Relaxed structures: Zn2GeO4

In Zn2GeO4, one Ge atom in 6 was replaced by Ga, Sb or Bi. All runs used one cell of 42 atoms, in which the atoms and the lattice relaxed.

Zn2GeO4 (R-3), relaxed in r2SCAN+D3(BJ)-ATM:
{"group": "R-3", "cell": {"a": 14.216, "c": 9.501}, "sites": [["Ge", "18f", 0.0202, 0.8055, 0.7498], ["O", "18f", 0.0029, 0.6747, 0.7485], ["O", "18f", 0.0848, 0.8759, 0.9037], ["O", "18f", 0.0884, 0.8774, 0.5975], ["O", "18f", 0.102, 0.8877, 0.2503], ["Zn", "18f", 0.0223, 0.8104, 0.0843], ["Zn", "18f", 0.0249, 0.8093, 0.4172]]}

Ga substituting for Ge in Zn2GeO4 (R-3), 1 in 6, spin-polarized, relaxed in r2SCAN:
42
Lattice="7.1222 4.1454 3.1743 -7.1038 4.1132 3.1745 -0.0186 -8.2536 3.1679" pbc="T T T"
Ge -1.24 -2.673 2.391
O 2.206 -1.367 2.369
O -2.277 -1.247 2.393
Ge 2.886 0.261 2.384
Ge -1.671 2.398 2.378
O 0.076 2.639 2.377
O -0.248 -2.648 3.841
O 2.359 1.113 3.824
O -2.125 1.515 3.83
O -4.825 -0.06 3.925
Zn 1.178 -5.61 3.966
O 2.46 -4.145 3.964
Zn 1.707 -2.334 3.973
Zn -2.889 -0.308 3.97
Zn -5.464 1.786 3.963
Zn 1.183 2.704 3.962
Zn 4.293 3.85 3.981
O 2.411 4.177 3.965
O -2.096 -6.726 4.081
O 6.825 1.523 4.089
O -4.709 5.204 4.095
O 4.744 -5.173 5.431
O -6.838 -1.532 5.42
Zn -4.28 -3.864 5.544
Zn 5.424 -1.749 5.537
Zn 2.87 0.311 5.538
Zn -1.708 2.353 5.547
Zn -1.191 5.586 5.536
O 2.102 6.775 5.493
O -2.369 -4.236 5.556
Zn -1.184 -2.683 5.564
O 2.164 -1.479 5.614
O 4.812 0.09 5.576
O -2.48 4.137 5.596
O -2.386 -1.099 5.685
O 0.251 2.615 5.68
O -0.129 -2.716 7.145
Ga 1.677 -2.367 7.125
Ge -2.898 -0.257 7.142
O 2.35 1.3 7.137
O -2.22 1.369 7.137
Ge 1.247 2.671 7.13

Ga substituting for Ge in Zn2GeO4 (R-3), 1 in 6, spin-polarized, relaxed in PBEsol:
42
Lattice="7.1288 4.1474 3.171 -7.1099 4.1123 3.1739 -0.0209 -8.2574 3.1694" pbc="T T T"
Ge -1.239 -2.678 2.389
O 2.201 -1.37 2.365
O -2.28 -1.243 2.388
Ge 2.89 0.265 2.384
Ge -1.676 2.397 2.377
O 0.082 2.635 2.376
O -0.241 -2.65 3.847
O 2.357 1.116 3.832
O -2.132 1.507 3.836
O -4.824 -0.057 3.935
Zn 1.178 -5.609 3.97
O 2.452 -4.141 3.95
Zn 1.711 -2.329 3.972
Zn -2.892 -0.315 3.966
Zn -5.467 1.784 3.959
Zn 1.184 2.709 3.962
Zn 4.284 3.851 3.976
O 2.409 4.174 3.957
O -2.107 -6.735 4.074
O 6.838 1.513 4.076
O -4.706 5.216 4.086
O 4.745 -5.185 5.435
O -6.852 -1.535 5.431
Zn -4.285 -3.868 5.546
Zn 5.428 -1.751 5.537
Zn 2.869 0.313 5.537
Zn -1.711 2.346 5.545
Zn -1.193 5.586 5.53
O 2.111 6.778 5.494
O -2.373 -4.23 5.557
Zn -1.181 -2.685 5.562
O 2.158 -1.472 5.609
O 4.808 0.083 5.576
O -2.474 4.131 5.6
O -2.382 -1.104 5.673
O 0.244 2.609 5.674
O -0.133 -2.713 7.144
Ga 1.684 -2.375 7.124
Ge -2.903 -0.263 7.139
O 2.359 1.297 7.137
O -2.222 1.373 7.138
Ge 1.243 2.672 7.13

Ga substituting for Ge in Zn2GeO4 (R-3), 1 in 6, spin-polarized, relaxed in r2SCAN+D3(BJ)-ATM:
42
Lattice="7.1055 4.1393 3.1711 -7.0826 4.1016 3.1685 -0.0211 -8.236 3.1633" pbc="T T T"
Ge -1.232 -2.675 2.388
O 2.199 -1.358 2.366
O -2.265 -1.248 2.391
Ge 2.878 0.269 2.381
Ge -1.672 2.389 2.375
O 0.073 2.633 2.375
O -0.241 -2.651 3.836
O 2.352 1.121 3.82
O -2.125 1.507 3.825
O -4.811 -0.058 3.917
Zn 1.165 -5.592 3.959
O 2.451 -4.136 3.963
Zn 1.707 -2.325 3.967
Zn -2.881 -0.315 3.965
Zn -5.441 1.787 3.954
Zn 1.176 2.708 3.957
Zn 4.291 3.835 3.977
O 2.413 4.17 3.962
O -2.094 -6.718 4.075
O 6.815 1.517 4.084
O -4.695 5.199 4.087
O 4.735 -5.168 5.425
O -6.826 -1.526 5.41
O -2.368 -4.227 5.547
Zn -4.273 -3.847 5.534
Zn 5.402 -1.749 5.53
Zn 2.861 0.32 5.528
Zn -1.707 2.344 5.538
Zn -1.175 5.567 5.527
O 2.101 6.768 5.484
Zn -1.176 -2.684 5.555
O 2.165 -1.472 5.604
O 4.798 0.089 5.569
O -2.47 4.127 5.59
O -2.379 -1.106 5.676
O 0.246 2.617 5.671
O -0.121 -2.72 7.132
Ga 1.679 -2.356 7.113
Ge -2.889 -0.266 7.132
O 2.344 1.305 7.125
O -2.211 1.359 7.125
Ge 1.24 2.673 7.119

Sb substituting for Ge in Zn2GeO4 (R-3), 1 in 6, relaxed in r2SCAN:
42
Lattice="7.1251 4.1691 3.191 -7.1104 4.1285 3.2116 -0.0282 -8.3005 3.205" pbc="T T T"
Ge -1.264 -2.725 2.424
O 2.224 -1.351 2.38
O -2.302 -1.296 2.437
Ge 2.914 0.271 2.391
Ge -1.691 2.407 2.397
O 0.06 2.613 2.38
O -5.183 2.767 2.462
O 2.4 1.121 3.836
O -0.26 -2.707 3.868
Zn 1.688 -2.366 3.925
O -2.138 1.519 3.855
Zn 1.186 -5.609 4.022
O 2.478 -4.148 4.011
Zn -2.898 -0.315 4.01
O -4.841 -0.067 3.995
Zn 1.13 2.607 4.001
Zn 4.359 3.807 3.998
O 2.423 4.065 4.005
O -2.209 -6.752 4.133
O 6.796 1.512 4.134
Zn -5.501 1.759 4.084
O -4.684 5.274 4.164
O 4.805 -5.181 5.449
O -6.831 -1.561 5.495
O -2.383 -4.269 5.612
Zn -4.27 -3.799 5.646
Zn -1.209 -2.703 5.589
Zn 5.453 -1.788 5.59
O 1.983 -1.351 5.553
O 4.802 0.049 5.628
Zn 2.892 0.399 5.571
Zn -1.721 2.349 5.596
O -2.461 4.15 5.617
Zn -1.188 5.612 5.595
O -2.377 -1.1 5.741
O 0.243 2.606 5.751
O -0.106 -2.755 7.198
Sb 1.795 -2.385 7.202
Ge -2.888 -0.258 7.206
O 2.35 1.308 7.207
O -2.225 1.379 7.206
Ge 1.24 2.684 7.203

Sb substituting for Ge in Zn2GeO4 (R-3), 1 in 6, relaxed in PBEsol:
42
Lattice="7.1187 4.1651 3.1833 -7.1274 4.1574 3.213 -0.011 -8.3211 3.1964" pbc="T T T"
Ge -1.237 -2.705 2.422
O 2.234 -1.376 2.375
O -2.285 -1.269 2.431
Ge 2.906 0.262 2.388
Ge -1.729 2.43 2.392
O 0.037 2.597 2.364
O -5.092 2.75 2.46
O 2.372 1.108 3.841
O -0.231 -2.68 3.876
Zn 1.721 -2.38 3.929
O -2.172 1.535 3.859
Zn 1.187 -5.637 4.007
O 2.474 -4.176 4
Zn -2.905 -0.307 4.002
O -4.846 -0.065 3.984
Zn 1.101 2.592 3.986
Zn 4.351 3.812 3.988
O 2.411 4.041 3.991
O 6.817 1.519 4.112
Zn -5.489 1.762 4.078
O -4.716 5.298 4.154
O 4.826 -5.2 5.444
O -6.862 -1.551 5.495
O -2.371 -4.244 5.611
Zn -4.259 -3.79 5.636
Zn -1.199 -2.686 5.579
Zn 5.428 -1.782 5.574
O 2.089 -1.39 5.557
O 4.81 0.063 5.627
Zn 2.902 0.407 5.568
Zn -1.753 2.369 5.587
O -2.475 4.176 5.624
Zn -1.21 5.639 5.594
O -2.376 -1.093 5.723
O 0.212 2.608 5.728
O -0.114 -2.743 7.193
Sb 1.809 -2.426 7.192
Ge -2.898 -0.25 7.196
O 2.322 1.292 7.196
O -2.248 1.403 7.197
Ge 1.212 2.682 7.189
O 4.832 -2.569 7.296

Sb substituting for Ge in Zn2GeO4 (R-3), 1 in 6, relaxed in r2SCAN+D3(BJ)-ATM:
42
Lattice="7.1032 4.1626 3.1897 -7.0783 4.1073 3.2065 -0.0358 -8.2724 3.2013" pbc="T T T"
Ge -1.265 -2.742 2.422
O -2.29 -1.306 2.437
O 2.212 -1.329 2.38
Ge 2.91 0.288 2.388
Ge -1.683 2.388 2.396
O 0.064 2.603 2.381
O -5.224 2.789 2.463
O 2.404 1.143 3.831
O -0.259 -2.733 3.862
Zn 1.678 -2.348 3.918
O -2.131 1.503 3.853
Zn 1.171 -5.574 4.018
O 2.468 -4.125 4.01
Zn -2.882 -0.331 4.008
O -4.818 -0.058 3.988
Zn 1.127 2.621 3.999
Zn 4.353 3.779 3.996
O 2.427 4.063 3.999
O -2.197 -6.747 4.129
O 6.775 1.489 4.135
Zn -5.476 1.763 4.079
O -4.65 5.272 4.159
O 4.795 -5.169 5.444
O -6.806 -1.556 5.487
O 1.911 -1.314 5.538
O -2.385 -4.264 5.606
Zn -4.265 -3.781 5.64
Zn -1.193 -2.712 5.588
Zn 5.434 -1.795 5.588
O 4.772 0.035 5.623
Zn 2.868 0.405 5.562
Zn -1.713 2.332 5.589
O -2.437 4.134 5.606
Zn -1.152 5.581 5.584
O -2.362 -1.112 5.735
O 0.244 2.606 5.746
O -0.084 -2.767 7.187
Sb 1.808 -2.352 7.195
Ge -2.87 -0.27 7.199
O 2.355 1.321 7.199
O -2.207 1.365 7.197
Ge 1.24 2.689 7.195

Bi substituting for Ge in Zn2GeO4 (R-3), 1 in 6, spin-polarized, relaxed in r2SCAN:
42
Lattice="7.1018 4.2224 3.1873 -7.0952 4.1397 3.2794 -0.0686 -8.2996 3.1521" pbc="T T T"
Ge -1.28 -2.753 2.448
O 2.175 -1.306 2.407
Ge 2.884 0.306 2.416
Ge -1.704 2.416 2.393
O 0.042 2.608 2.36
O -2.279 -1.295 2.453
O -5.385 2.998 2.674
O 2.48 3.977 3.805
O 2.465 -4.104 3.874
O -0.275 -2.741 3.889
O -4.862 0 3.908
O 2.359 1.141 3.86
O -2.161 1.538 3.856
Zn 1.155 -5.539 3.976
Zn 1.666 -2.324 3.964
Zn -2.917 -0.306 4.007
Zn 1.106 2.648 3.994
Zn 4.394 3.805 3.973
O -2.275 -6.758 4.083
O 6.744 1.51 4.149
Zn -5.533 1.821 4.189
O -4.635 5.376 4.272
O 4.811 -5.155 5.369
Zn 5.414 -1.747 5.528
O -6.83 -1.512 5.495
O 1.944 -1.279 5.54
O -2.454 -4.267 5.572
Zn -1.242 -2.71 5.608
O 4.752 0.085 5.649
Zn 2.839 0.451 5.604
Zn -1.742 2.375 5.595
Zn -4.324 -3.725 5.7
O -2.385 -1.074 5.737
O 0.221 2.653 5.743
O -2.482 4.168 5.707
Zn -1.185 5.611 5.65
O -0.185 -2.853 7.21
Ge -2.89 -0.226 7.204
O -2.217 1.409 7.218
O 2.352 1.434 7.221
Ge 1.212 2.784 7.195
Bi 1.824 -2.347 7.312

Bi substituting for Ge in Zn2GeO4 (R-3), 1 in 6, spin-polarized, relaxed in PBEsol:
42
Lattice="7.1189 4.2099 3.1908 -7.097 4.1385 3.2343 -0.0509 -8.3339 3.1936" pbc="T T T"
Ge -1.254 -2.764 2.442
O 2.192 -1.333 2.378
Ge 2.892 0.293 2.396
Ge -1.714 2.419 2.393
O 0.048 2.588 2.362
O -2.246 -1.29 2.457
O -5.263 2.912 2.597
O 2.366 1.141 3.842
O -0.245 -2.766 3.892
Zn 1.692 -2.347 3.927
O -2.164 1.527 3.861
Zn 1.167 -5.587 4.014
O 2.467 -4.138 3.996
Zn -2.902 -0.323 4.01
O -4.843 -0.044 3.976
Zn 1.1 2.634 3.996
Zn 4.408 3.796 3.993
O 2.493 3.95 3.98
O 6.783 1.486 4.132
Zn -5.507 1.78 4.115
O -4.635 5.366 4.199
O 4.847 -5.187 5.432
O -6.84 -1.555 5.51
O 1.963 -1.261 5.473
O -2.421 -4.281 5.587
Zn -1.219 -2.726 5.603
Zn 5.424 -1.771 5.574
Zn 2.871 0.451 5.574
Zn -1.74 2.357 5.598
Zn -1.178 5.603 5.607
Zn -4.298 -3.774 5.676
O -2.371 -1.1 5.736
O 4.774 0.065 5.651
O 0.221 2.622 5.748
O -2.466 4.156 5.665
O -0.173 -2.888 7.205
Bi 1.85 -2.38 7.236
Ge -2.876 -0.26 7.217
O -2.217 1.393 7.218
O 2.363 1.37 7.216
Ge 1.224 2.736 7.203
O 4.819 -2.566 7.303

Bi substituting for Ge in Zn2GeO4 (R-3), 1 in 6, spin-polarized, relaxed in r2SCAN+D3(BJ)-ATM:
42
Lattice="7.0747 4.222 3.1774 -7.0685 4.1247 3.2893 -0.0816 -8.268 3.1312" pbc="T T T"
Ge -1.279 -2.757 2.447
O -2.273 -1.296 2.447
O 2.152 -1.281 2.412
Ge 2.87 0.325 2.419
Ge -1.705 2.403 2.389
O 0.037 2.598 2.353
O -5.414 3.023 2.686
O 2.473 3.982 3.732
O 2.45 -4.076 3.819
O -0.274 -2.747 3.886
O -4.851 0.022 3.871
O 2.35 1.159 3.861
O -2.165 1.528 3.851
Zn 1.132 -5.495 3.955
Zn 1.658 -2.302 3.97
Zn -2.913 -0.314 3.999
Zn 1.097 2.667 3.984
Zn 4.38 3.788 3.955
O 6.72 1.503 4.142
Zn -5.516 1.837 4.201
O -4.611 5.38 4.285
O 4.79 -5.138 5.337
Zn 5.382 -1.738 5.5
O -6.816 -1.494 5.483
O -2.468 -4.251 5.558
Zn -1.238 -2.709 5.601
O 1.916 -1.263 5.551
O 4.721 0.088 5.64
Zn 2.812 0.464 5.604
Zn -1.744 2.367 5.581
Zn -4.329 -3.695 5.697
O -2.375 -1.075 5.722
O 0.212 2.66 5.725
O -2.474 4.157 5.715
Zn -1.167 5.586 5.651
O -0.179 -2.862 7.198
O 4.787 -2.519 7.239
Ge -2.884 -0.227 7.184
O -2.21 1.406 7.203
O 2.348 1.468 7.209
Ge 1.197 2.807 7.175
Bi 1.821 -2.328 7.319
